Trigonal MgLi2SiO4 from first principles

MgLi2SiO4 was modelled from MgCu2SiO4 (P-3m1; itself made from CuAlO2 by substitution) by replacing Cu by Li.

How was it computed?
Quantum ESPRESSO relaxed the cell in PBE, with GBRV 1.5 ultrasoft PBE pseudopotentials, cutoffs of 50 Ry for the orbitals and 400 Ry for the density, and Gaussian smearing of 0.1 eV. A copy was also relaxed with the machine-learned potential SevenNet-0.

Computing times, on virtual CPUs of a shared server
Method | k-points | One run
PBE (Quantum ESPRESSO) | 13×13×3 | 2.8 min on 2 CPUs
SevenNet-0 | n/a | under 1 s on 1 CPU
One run is the wall time to compute the 8-atom cell from scratch, at fixed geometry with those k-points, plus any analysis of its bands, orbitals and charges, which differs between methods.

A machine-learned potential finds that this structure, once disturbed, distorts and gains at least 563 meV per atom. The density of states is a broadened average over interpolated bands, and can be 20% or more from the value at the Fermi level itself.

What does the calculation predict?
Property | Method and value
Formation energy (eV/atom) | PBE gives −1.659, SevenNet-0 gives −1.810
Volume per atom (Å³) | PBE gives 11.11, SevenNet-0 gives 11.02
Density of states at E_F (states/eV per atom) | PBE gives 0.47

It has no band gap in PBE, and the states at the Fermi level are mainly O p.

What is known of its stability?
At 0 K, SevenNet-0 finds it unstable, with imaginary vibration at the zone centre (down to 211i cm⁻¹).

Where are the atoms?
The crystal is trigonal, P-3m1 (No. 164), with a = 3.000 Å, c = 11.410 Å. Its sites are O 2d (1/3, 2/3, 0.3993), 2d (1/3, 2/3, 0.0792); Mg 1b (0, 0, 1/2); Si 1a (0, 0, 0); Li 2d (1/3, 2/3, 0.2550).